Relaxed structures: Ti2Si3C5

One point defect at a time was put into Ti2Si3C5: C vacancy (site 4 of 5); Si vacancy (site 3 of 3); Ti vacancy (site 1 of 2). The perfect cell has 40 atoms. Its lattice was held, and the atoms relaxed.

Ti2Si3C5 (R3m), relaxed in PBEsol (VASP):
{"group": "R3m", "cell": {"a": 3.163, "c": 39.29}, "sites": [["C", "3a", 0, 0, 0.0004], ["C", "3a", 0, 0, 0.1348], ["C", "3a", 0, 0, 0.3965], ["C", "3a", 0, 0, 0.604], ["C", "3a", 0, 0, 0.8645], ["Si", "3a", 0, 0, 0.349], ["Si", "3a", 0, 0, 0.816], ["Si", "3a", 0, 0, 0.9515], ["Ti", "3a", 0, 0, 0.0819], ["Ti", "3a", 0, 0, 0.5513]]}

A neutral C vacancy (site 4 of 5) in Ti2Si3C5 (R3m), 40-atom cell, spin-polarized, relaxed in PBEsol (VASP):
{"group": "R3m", "cell": {"a": 6.325, "c": 39.29}, "sites": [["C", "3a", 0, 0, 0.1046], ["C", "3a", 0, 0, 0.4994], ["C", "3a", 0, 0, 0.6352], ["C", "3a", 0, 0, 0.8968], ["C", "9b", 0.0011, 0.5006, 0.5001], ["C", "9b", 0.0012, 0.5006, 0.3657], ["C", "9b", 0.0031, 0.5015, 0.6359], ["C", "9b", 0.1669, 0.3338, 0.2294], ["C", "9b", 0.1678, 0.3356, 0.4363], ["Si", "3a", 0, 0, 0.3141], ["Si", "3a", 0, 0, 0.45], ["Si", "3a", 0, 0, 0.8493], ["Si", "9b", 0.001, 0.5005, 0.4513], ["Si", "9b", 0.0012, 0.5006, 0.317], ["Si", "9b", 0.1669, 0.3338, 0.1819], ["Ti", "3a", 0, 0, 0.0526], ["Ti", "3a", 0, 0, 0.5818], ["Ti", "9b", 0.0131, 0.5065, 0.0507], ["Ti", "9b", 0.1677, 0.3354, 0.9156]]}

A neutral Si vacancy (site 3 of 3) in Ti2Si3C5 (R3m), 40-atom cell, relaxed in PBEsol (VASP) (doubtful: the cell, or its vacuum, may be too small for this result):
39
Lattice="6.3251 0 0 3.1625 -5.4777 0 -3.1625 1.8259 -13.0967" pbc="T T T"
C 4.705 -0.868 -13.059
C 3.176 1.78 -13.06
Si -1.486 0.975 -12.63
Si -0.065 -1.856 -12.47
Si 3.144 -1.798 -12.458
Si 1.591 0.893 -12.458
C -1.453 0.994 -10.74
C -0.002 -1.82 -10.613
C 3.178 -1.766 -10.615
C 1.635 0.906 -10.615
Ti 3.245 -3.598 -9.888
Ti 6.415 -3.648 -9.908
Ti 4.786 -0.827 -9.907
Ti 1.599 -0.896 -9.83
C 3.301 -3.566 -7.83
C 6.476 -3.571 -7.822
C 1.753 -0.808 -7.783
C 4.884 -0.813 -7.822
Si 4.886 -2.65 -7.271
Si 1.729 -2.648 -7.25
Si 0.147 0.092 -7.25
Si 3.328 0.102 -7.148
C 4.859 -2.666 -5.374
C 1.766 -2.632 -5.364
C 0.179 0.116 -5.364
C 3.413 0.15 -5.184
Ti 6.445 -1.75 -4.587
Ti 4.88 -4.461 -4.475
Ti 3.315 -1.751 -4.475
Ti 1.897 -4.376 -4.37
C 3.614 -4.297 -2.748
C 2.823 -2.928 -2.748
C 6.08 -1.96 -2.494
Si 4.542 -2.849 -1.88
Si 7.53 -3.075 -1.775
Si 5.84 -0.148 -1.775
C 7.213 -4.958 -1.622
C 6.505 -5.367 -0.213
C 4.658 -2.782 -0.009

A neutral Ti vacancy (site 1 of 2) in Ti2Si3C5 (R3m), 40-atom cell, relaxed in PBEsol (VASP):
{"group": "R3m", "cell": {"a": 6.325, "c": 39.29}, "sites": [["C", "3a", 0, 0, 0.1394], ["C", "3a", 0, 0, 0.396], ["C", "3a", 0, 0, 0.6038], ["C", "3a", 0, 0, 0.8646], ["C", "3a", 0, 0, 0.9999], ["C", "9b", 0.0001, 0.5, 0.6038], ["C", "9b", 0.0002, 0.5001, 0.1352], ["C", "9b", 0.0003, 0.5002, 0], ["C", "9b", 0.007, 0.5035, 0.3958], ["C", "9b", 0.1674, 0.3348, 0.1981], ["Si", "3a", 0, 0, 0.3486], ["Si", "3a", 0, 0, 0.8162], ["Si", "3a", 0, 0, 0.9512], ["Si", "9b", 0.1668, 0.3337, 0.2846], ["Si", "9b", 0.1678, 0.3356, 0.682], ["Si", "9b", 0.169, 0.338, 0.1495], ["Ti", "3a", 0, 0, 0.5515], ["Ti", "9b", 0.0022, 0.5011, 0.0823], ["Ti", "9b", 0.1667, 0.3334, 0.8845]]}

A neutral Ti vacancy (site 1 of 2) in Ti2Si3C5 (R3m), 40-atom cell, relaxed in PBE (CP2K):
{"group": "R3m", "cell": {"a": 6.356, "c": 39.555}, "sites": [["C", "3a", 0, 0, 0.1354], ["C", "3a", 0, 0, 0.3961], ["C", "3a", 0, 0, 0.6044], ["C", "3a", 0, 0, 0.8602], ["C", "3a", 0, 0, 0], ["C", "9b", 0.0014, 0.5007, 0.1353], ["C", "9b", 0.1668, 0.3336, 0.1979], ["C", "9b", 0.1668, 0.3337, 0.7295], ["C", "9b", 0.1669, 0.3338, 0.3336], ["C", "9b", 0.1726, 0.3452, 0.938], ["Si", "3a", 0, 0, 0.0487], ["Si", "3a", 0, 0, 0.1836], ["Si", "3a", 0, 0, 0.6515], ["Si", "9b", 0.0003, 0.5002, 0.0487], ["Si", "9b", 0.0014, 0.5007, 0.6515], ["Si", "9b", 0.0045, 0.5023, 0.1836], ["Ti", "3a", 0, 0, 0.4486], ["Ti", "9b", 0.1667, 0.3334, 0.7821], ["Ti", "9b", 0.1681, 0.3362, 0.2509]]}
